Relaxed structures: TaNbO5

A uniaxial stress strained TaNbO5 along [100]. Positive strain is tensile. Indices refer to the conventional cell of the ordered crystal (Pm). The atoms and the rest of the lattice relaxed, so that the only stress is the imposed one.

TaNbO5 (Pm), -1% uniaxial strain along [100], relaxed in PBEsol (VASP):
{"group": "Pm", "cell": {"a": 3.802, "b": 3.858, "c": 6.801, "beta": 105.75}, "sites": [["Nb", "1a", 0.36, 0, 0.2146], ["O", "1a", 0.1873, 0, 0.8712], ["O", "1a", 0.51, 0, 0.5001], ["O", "1a", 0.8108, 0, 0.1275], ["O", "1b", 0.3339, 0.5, 0.1999], ["O", "1b", 0.6466, 0.5, 0.7912], ["Ta", "1a", 0.6513, 0, 0.7955]]}

TaNbO5 (Pm), +1% uniaxial strain along [100], relaxed in PBEsol (VASP):
{"group": "Pm", "cell": {"a": 3.879, "b": 3.851, "c": 6.751, "beta": 106.36}, "sites": [["Nb", "1a", 0.3642, 0, 0.2118], ["O", "1a", 0.1841, 0, 0.8674], ["O", "1a", 0.519, 0, 0.4999], ["O", "1a", 0.8117, 0, 0.1304], ["O", "1b", 0.3269, 0.5, 0.1963], ["O", "1b", 0.638, 0.5, 0.7953], ["Ta", "1a", 0.6561, 0, 0.7988]]}

TaNbO5 (Pm), +2% uniaxial strain along [100], relaxed in PBEsol (VASP):
{"group": "Pm", "cell": {"a": 3.918, "b": 3.844, "c": 6.733, "beta": 106.71}, "sites": [["Nb", "1a", 0.3675, 0, 0.2103], ["O", "1a", 0.1818, 0, 0.8659], ["O", "1a", 0.525, 0, 0.4998], ["O", "1a", 0.8118, 0, 0.1315], ["O", "1b", 0.3231, 0.5, 0.1952], ["O", "1b", 0.6307, 0.5, 0.7972], ["Ta", "1a", 0.66, 0, 0.8]]}

TaNbO5 (Pm), +2% uniaxial strain along [100], other dimensions held, relaxed in PBEsol (VASP):
{"group": "Pm", "cell": {"a": 3.918, "b": 3.854, "c": 6.787, "beta": 106.39}, "sites": [["Nb", "1a", 0.3672, 0, 0.2119], ["O", "1a", 0.1828, 0, 0.8669], ["O", "1a", 0.5216, 0, 0.4997], ["O", "1a", 0.8098, 0, 0.1297], ["O", "1b", 0.3245, 0.5, 0.1968], ["O", "1b", 0.6348, 0.5, 0.7955], ["Ta", "1a", 0.6593, 0, 0.7995]]}
